Relaxed structures: GaAl2B2N5

The amount of Si in GaAl2B2N5 was varied, by putting it in place of one B atom (site 2 of 2) in cells of 40 and 20 atoms. In each cell the atoms and the lattice relaxed.

Si substituting for B (site 2 of 2) in GaAl2B2N5 (R3m), 12.5% Si, relaxed in PBEsol:
{"group": "R3m", "cell": {"a": 5.878, "c": 36.126}, "sites": [["Al", "3a", 0, 0, 0.6993], ["Al", "3a", 0, 0, 0.9045], ["Al", "9b", 0.1673, 0.3347, 0.2379], ["Al", "9b", 0.1686, 0.3372, 0.0324], ["B", "3a", 0, 0, 0.2991], ["B", "9b", 0.0002, 0.5001, 0.2993], ["B", "9b", 0.1734, 0.3467, 0.4281], ["Ga", "3a", 0, 0, 0.4968], ["Ga", "9b", 0.1679, 0.3358, 0.8313], ["N", "3a", 0, 0, 0.0513], ["N", "3a", 0, 0, 0.2571], ["N", "3a", 0, 0, 0.4433], ["N", "3a", 0, 0, 0.6473], ["N", "3a", 0, 0, 0.8532], ["N", "9b", 0.0277, 0.5139, 0.443], ["N", "9b", 0.1669, 0.3337, 0.5908], ["N", "9b", 0.1671, 0.3342, 0.3861], ["N", "9b", 0.1672, 0.3344, 0.9805], ["N", "9b", 0.1684, 0.3368, 0.1866], ["Si", "3a", 0, 0, 0.0999]]}

Si substituting for B (site 2 of 2) in GaAl2B2N5 (R3m), 25% Si, spin-polarized, relaxed in PBEsol:
20
Lattice="1.4691 -2.5445 0 -1.4691 -2.5445 0 1.4691 0.8482 -26.3368" pbc="T T T"
N 0 -1.696 -23.208
Si 1.469 -2.545 -22.749
N 1.469 -2.545 -20.963
Al 1.469 -0.848 -20.22
N 1.469 -0.848 -18.354
B 0 -1.696 -17.819
N 0 -1.696 -16.316
Al 1.469 -2.545 -15.595
N 1.469 -2.545 -13.756
Ga 0 -3.393 -12.939
N 0 -3.393 -11.016
B 0 -1.696 -10.491
N 0 -1.696 -8.985
Al 1.469 -2.545 -8.265
N 1.469 -2.545 -6.396
B 0 -3.393 -5.859
N 0 -3.393 -4.356
Al 0 -1.696 -3.633
N 0 -1.696 -1.783
Ga 1.469 -2.545 -0.911
